Crystal record: Y5CS5 (C2/m)

The starting structure is a calculated one from the Alexandria database (agm006060783).

Our DFT code relaxed the cell in r2SCAN, with our DFT code's soft PAW datasets, plane waves to 500 eV, Gaussian smearing of 0.1 eV. A copy was also relaxed with PBEsol (our DFT code) and the machine-learned potential SevenNet-0.

Computing times, on virtual CPUs of a shared AMD EPYC server
Method | k-points | One run
r2SCAN (our DFT code) | 6×6×4 | 65 s on 1 CPU
r2SCAN (VASP) | 6×6×4 | not given
PBEsol (our DFT code) | 6×6×4 | 50 s on 1 CPU
r2SCAN+rVV10 (our DFT code) | 6×6×4 | 70 s on 2 CPUs
HSE06 (our DFT code) | 6×6×4 | 55 s on 6 CPUs
HSE12 (our DFT code) | 6×6×4 | 56 s on 6 CPUs
SevenNet-0 | n/a | under 1 s on 1 CPU
One run is the wall time to compute the 11-atom cell from scratch, at fixed geometry with those k-points, plus any analysis of its bands, orbitals and charges, which differs between methods.

The formation energy's elemental references include diamond-cubic C and the S8 molecule. The density of states is a broadened average over interpolated bands, and can be 20% or more from the value at the Fermi level itself.

Property | Method and value
Formation energy (eV/atom) | r2SCAN gives −2.130, PBEsol gives −1.894, SevenNet-0 gives −1.817
Volume per atom (Å³) | r2SCAN gives 22.13, PBEsol gives 21.33, SevenNet-0 gives 22.22
Bulk modulus (GPa) | PBEsol gives 87, SevenNet-0 gives 76
Density of states within 0.4 eV of E_F (states/eV per atom) | r2SCAN gives 0.20, PBEsol gives 0.19
Shear modulus (GPa) | PBEsol gives 56, SevenNet-0 gives 39
Debye temperature from elasticity (K) | PBEsol gives 426, SevenNet-0 gives 361

It has no band gap in r2SCAN, and the states at the Fermi level are mainly Y d. It has none in HSE06 or HSE12 either.

At 0 K, PBEsol finds no imaginary vibration at the zone centre.

{"space_group": "C2/m (No. 12)", "abc_angstrom": [12.291, 5.449, 7.668], "angles": [90, 108.56, 90], "sites": [["C", "2b", 0, 0.5, 0], ["S", "2d", 0, 0.5, 0.5], ["S", "4i", 0.8308, 0, 0.163], ["S", "4i", 0.1759, 0, 0.3304], ["Y", "2a", 0, 0, 0], ["Y", "4i", 0.6546, 0, 0.3144], ["Y", "4i", 0.351, 0, 0.1612]]}